Relaxed structures: Ti2SSe3

The S and Se atoms of Ti2SSe3 were arranged in different patterns on the sites that they share. All patterns used one cell of 12 atoms with 8 of these sites, and the atoms and the lattice relaxed.

Ti2SSe3 (P2/m), relaxed in rVV10:
{"group": "P2/m", "cell": {"a": 6.042, "b": 3.493, "c": 12.566, "beta": 91.12}, "sites": [["S", "2m", 0.1813, 0, 0.8701], ["Se", "2m", 0.1729, 0, 0.6219], ["Se", "2n", 0.3168, 0.5, 0.1153], ["Se", "2n", 0.3292, 0.5, 0.3737], ["Ti", "2m", 0.1525, 0, 0.2448], ["Ti", "2n", 0.34, 0.5, 0.7581]]}

Ti2SSe3 (Cm), relaxed in rVV10:
{"group": "Cm", "cell": {"a": 6.05, "b": 3.493, "c": 12.536, "beta": 90.07}, "sites": [["S", "2a", 0.331, 0.5, 0.8814], ["Se", "2a", 0.1677, 0, 0.3775], ["Se", "2a", 0.1685, 0, 0.6377], ["Se", "2a", 0.3312, 0.5, 0.1287], ["Ti", "2a", 0.1643, 0, 0.9932], ["Ti", "2a", 0.3348, 0.5, 0.5076]]}
